Relaxed structures: Fe9Co2Pt

In Fe9Co2Pt, one Co atom in 4 was replaced by Mn or Ni. All runs used one cell of 24 atoms, in which the atoms and the lattice relaxed.

Mn substituting for Co in Fe9Co2Pt (P4/mmm), 1 in 4, spin-polarized, relaxed in PBEsol:
{"group": "I4mm", "cell": {"a": 5.665, "c": 17.155}, "sites": [["Co", "2a", 0, 0, 0.1687], ["Co", "2a", 0, 0, 0.6695], ["Co", "2a", 0, 0, 0.8312], ["Fe", "4b", 0, 0.5, 0.1694], ["Fe", "4b", 0, 0.5, 0.3308], ["Fe", "4b", 0, 0.5, 0.4996], ["Fe", "8c", 0.2492, 0.2492, 0.2505], ["Fe", "8c", 0.2493, 0.2493, 0.41], ["Fe", "8c", 0.2499, 0.2499, 0.5896], ["Mn", "2a", 0, 0, 0.3311], ["Pt", "2a", 0, 0, 0.5002], ["Pt", "2a", 0, 0, 0.9996]]}

Ni substituting for Co in Fe9Co2Pt (P4/mmm), 1 in 4, spin-polarized, relaxed in PBEsol:
{"group": "I4mm", "cell": {"a": 5.654, "c": 17.335}, "sites": [["Co", "2a", 0, 0, 0.17], ["Co", "2a", 0, 0, 0.6683], ["Co", "2a", 0, 0, 0.8327], ["Fe", "4b", 0, 0.5, 0.0004], ["Fe", "4b", 0, 0.5, 0.1693], ["Fe", "4b", 0, 0.5, 0.3309], ["Fe", "8c", 0.246, 0.246, 0.4109], ["Fe", "8c", 0.2467, 0.2467, 0.7495], ["Fe", "8c", 0.2474, 0.2474, 0.09], ["Ni", "2a", 0, 0, 0.3248], ["Pt", "2a", 0, 0, 0.5037], ["Pt", "2a", 0, 0, 0.9979]]}
